Monoclinic Ge4S7Te from first principles

Ge4S7Te was derived from Hf4S7Te (Pm; itself made from HfS2 by substitution) by replacing Hf by Ge.

Our DFT code relaxed the cell in r2SCAN+D3(BJ), with our DFT code's soft PAW datasets, plane waves to 500 eV, Gaussian smearing of 0.1 eV. A copy was also relaxed with the hybrid HSE06+D3(BJ) (our DFT code) and rVV10 (our DFT code).

Computing times, on virtual CPUs of a shared AMD EPYC server
Method | k-points | One run
r2SCAN+D3(BJ) (our DFT code) | 5×9×3 | 2.1 min on 1 CPU
rVV10 (our DFT code) | 5×9×3 | 98 s on 1 CPU
r2SCAN (GPAW) | 5×9×3 | not given
HSE06+D3(BJ) (our DFT code) | 5×9×3 | 3.1 min on 8 CPUs
One run is the wall time to compute the 12-atom cell from scratch, at fixed geometry with those k-points, plus any analysis of its bands, orbitals and charges, which differs between methods.

The formation energy's elemental references include the S8 molecule. HSE06+D3(BJ) (our DFT code): In tests on layered crystals, this functional made a layer's own lattice about 1% too small, and put the layers about 3% too close. HSE06+D3(BJ) tends to make a metal's bands too wide and its moments too large, so a GGA is often nearer to measurement. The density of states is a broadened average over interpolated bands, and can be 20% or more from the value at the Fermi level itself.

Formation energy (eV/atom): r2SCAN+D3(BJ) gives −0.277, HSE06+D3(BJ) gives −0.320, rVV10 gives −0.229
Volume per atom (Å³): r2SCAN+D3(BJ) gives 21.04, HSE06+D3(BJ) gives 19.85, rVV10 gives 21.87
Density of states within 0.4 eV of E_F (states/eV per atom): r2SCAN+D3(BJ) gives 0.16, HSE06+D3(BJ) gives 0.12, rVV10 gives 0.25
Highest phonon at Γ (cm⁻¹): r2SCAN+D3(BJ) gives 397, rVV10 gives 361

It has no band gap in r2SCAN+D3(BJ), and the states at the Fermi level are mainly S p and Ge s. It has none in HSE06+D3(BJ) either.

At 0 K, r2SCAN+D3(BJ) finds no imaginary vibration at the zone centre.

The crystal is monoclinic (Pm). Its primitive cell in POSCAR format:
Ge4S7Te
1.0
6.0289 0 0.0179
0 3.4226 0
0.0328 0 12.2333
S Te Ge
7 1 4
Direct
0.6722 0.5 0.5978
0.836 0 0.8955
0.6675 0.5 0.1202
0.827 0 0.3708
0.3394 0.5 0.8964
0.1661 0 0.1197
0.3353 0.5 0.3765
0.1657 0 0.6372
0.0019 0.5 0.0077
0.9863 0.5 0.4794
0.5023 0 0.009
0.5003 0 0.4898